Relaxed structures: Mg2SeTe

In Mg2SeTe, every Mg atom was replaced by Zn or Cd. Each began in the structure of Mg2SeTe, and the atoms and the lattice relaxed within its symmetry.

Mg2SeTe (P4/mmm), relaxed in LDA (GPAW):
{"group": "P4/mmm", "cell": {"a": 3.989, "c": 5.623}, "sites": [["Mg", "1a", 0, 0, 0], ["Mg", "1d", 0.5, 0.5, 0.5], ["Se", "1c", 0.5, 0.5, 0], ["Te", "1b", 0, 0, 0.5]]}

Mg2SeTe (P4/mmm), relaxed in vdW-DF2 (SIESTA):
{"group": "P4/mmm", "cell": {"a": 4.192, "c": 5.9}, "sites": [["Mg", "1a", 0, 0, 0], ["Mg", "1d", 0.5, 0.5, 0.5], ["Se", "1c", 0.5, 0.5, 0], ["Te", "1b", 0, 0, 0.5]]}

Zn2SeTe (P4/mmm), unstable to distortion according to a learned potential, relaxed in r2SCAN (our DFT code):
{"group": "P4/mmm", "cell": {"a": 3.909, "c": 5.556}, "sites": [["Se", "1c", 0.5, 0.5, 0], ["Te", "1b", 0, 0, 0.5], ["Zn", "1a", 0, 0, 0], ["Zn", "1d", 0.5, 0.5, 0.5]]}

Zn2SeTe (P4/mmm), unstable to distortion according to a learned potential, relaxed in PBEsol (our DFT code):
{"group": "P4/mmm", "cell": {"a": 3.864, "c": 5.507}, "sites": [["Se", "1c", 0.5, 0.5, 0], ["Te", "1b", 0, 0, 0.5], ["Zn", "1a", 0, 0, 0], ["Zn", "1d", 0.5, 0.5, 0.5]]}

Zn2SeTe (P4/mmm), unstable to distortion according to a learned potential, relaxed in LDA (GPAW):
{"group": "P4/mmm", "cell": {"a": 3.814, "c": 5.441}, "sites": [["Se", "1c", 0.5, 0.5, 0], ["Te", "1b", 0, 0, 0.5], ["Zn", "1a", 0, 0, 0], ["Zn", "1d", 0.5, 0.5, 0.5]]}

Zn2SeTe (P4/mmm), unstable to distortion according to a learned potential, relaxed in MS2 (GPAW):
{"group": "P4/mmm", "cell": {"a": 3.86, "c": 5.499}, "sites": [["Se", "1c", 0.5, 0.5, 0], ["Te", "1b", 0, 0, 0.5], ["Zn", "1a", 0, 0, 0], ["Zn", "1d", 0.5, 0.5, 0.5]]}

Zn2SeTe (P4/mmm), unstable to distortion according to a learned potential, relaxed in vdW-DF2 (SIESTA):
{"group": "P4/mmm", "cell": {"a": 4.09, "c": 5.77}, "sites": [["Se", "1c", 0.5, 0.5, 0], ["Te", "1b", 0, 0, 0.5], ["Zn", "1a", 0, 0, 0], ["Zn", "1d", 0.5, 0.5, 0.5]]}

Cd2SeTe (P4/mmm), unstable to distortion according to a learned potential, relaxed in r2SCAN (our DFT code):
{"group": "P4/mmm", "cell": {"a": 4.169, "c": 5.901}, "sites": [["Cd", "1a", 0, 0, 0], ["Cd", "1d", 0.5, 0.5, 0.5], ["Se", "1c", 0.5, 0.5, 0], ["Te", "1b", 0, 0, 0.5]]}

Cd2SeTe (P4/mmm), unstable to distortion according to a learned potential, relaxed in LDA (GPAW):
{"group": "P4/mmm", "cell": {"a": 4.058, "c": 5.762}, "sites": [["Cd", "1a", 0, 0, 0], ["Cd", "1d", 0.5, 0.5, 0.5], ["Se", "1c", 0.5, 0.5, 0], ["Te", "1b", 0, 0, 0.5]]}

Cd2SeTe (P4/mmm), unstable to distortion according to a learned potential, relaxed in MS2 (GPAW):
{"group": "P4/mmm", "cell": {"a": 4.117, "c": 5.847}, "sites": [["Cd", "1a", 0, 0, 0], ["Cd", "1d", 0.5, 0.5, 0.5], ["Se", "1c", 0.5, 0.5, 0], ["Te", "1b", 0, 0, 0.5]]}

Cd2SeTe (P4/mmm), unstable to distortion according to a learned potential, relaxed in vdW-DF2 (SIESTA):
{"group": "P4/mmm", "cell": {"a": 4.331, "c": 6.129}, "sites": [["Cd", "1a", 0, 0, 0], ["Cd", "1d", 0.5, 0.5, 0.5], ["Se", "1c", 0.5, 0.5, 0], ["Te", "1b", 0, 0, 0.5]]}
